RuPt5 (P4/mmm)

The starting structure is a calculated one from the Alexandria database (agm005546590).

The geometry is from r2SCAN (our DFT code, 500 eV cutoff) under symmetry constraints. Single-point runs followed with the hybrid HSE06 (our DFT code). Values from PBEsol (our DFT code) and the machine-learned potential SevenNet-l3i5 follow a separate relaxation.

Computing times, on virtual CPUs of a shared AMD EPYC server
Method | k-points | One run
r2SCAN (our DFT code) | 15×15×4 | 63 s on 1 CPU
r2SCAN (VASP) | 15×15×4 | not given
PBEsol (our DFT code) | 15×15×4 | 46 s on 1 CPU
r2SCAN+D3(BJ) (our DFT code) | 15×15×4 | 45 s on 1 CPU
HSE06 (our DFT code) | 14×14×4 | 37 s on 12 CPUs
HSEsol (our DFT code) | 14×14×4 | 60 s on 12 CPUs
SevenNet-l3i5 | n/a | under 1 s on 1 CPU
PBEsol+DMFT (w2dynamics) | 12×12×4 | not given
One run is the wall time to compute the 6-atom cell from scratch, at fixed geometry with those k-points, plus any analysis of its bands, orbitals and charges, which differs between methods. DMFT's k-points and times are for primitive cells, which can have fewer atoms, and one run covers its bands and all the iterations of its loop.

HSE06 tends to make a metal's bands too wide and its moments too large, so a GGA is often nearer to measurement. The density of states is a broadened average over interpolated bands, and can be 20% or more from the value at the Fermi level itself. The k-mesh alone can make changes of about 3% in the density of states, so its trend here is hardly resolved.

The crystal is tetragonal (P4/mmm). Its primitive cell in extended XYZ format, in Å:
6
Lattice="2.7502 0 0 0 2.7502 0 0 0 11.8858" pbc="T T T"
Ru 0 0 0
Pt 1.375 1.375 5.943
Pt 0 0 3.912
Pt 0 0 7.974
Pt 1.375 1.375 1.866
Pt 1.375 1.375 10.02

Formation energy (eV/atom): r2SCAN gives −0.008, PBEsol gives −0.008, SevenNet-l3i5 gives −0.015
Volume per atom (Å³): r2SCAN gives 14.98, PBEsol gives 14.74, SevenNet-l3i5 gives 15.49
Bulk modulus (GPa): PBEsol gives 297, SevenNet-l3i5 gives 243
Density of states at E_F (states/eV per atom): r2SCAN gives 1.33, HSE06 gives 1.03, PBEsol gives 1.40
Shear modulus (GPa): PBEsol gives 101, SevenNet-l3i5 gives 57
Debye temperature from elasticity (K): PBEsol gives 304, SevenNet-l3i5 gives 232
Highest phonon at Γ (cm⁻¹): PBEsol gives 222, SevenNet-l3i5 gives 225

It has no band gap in r2SCAN, and the states at the Fermi level are mainly Pt d and Ru d. It has none in HSE06 or HSEsol either. Dynamical mean-field theory (PBEsol+DMFT in w2dynamics; U = 4.7 eV and J = 0.62 eV on Ru d) describes the paramagnet at 600 K. Such results depend on U and J. The paramagnet is a Fermi liquid. It has a mass enhancement of 1.1 and no large unscreened d moment.

At 0 K, PBEsol finds no imaginary vibration at the zone centre.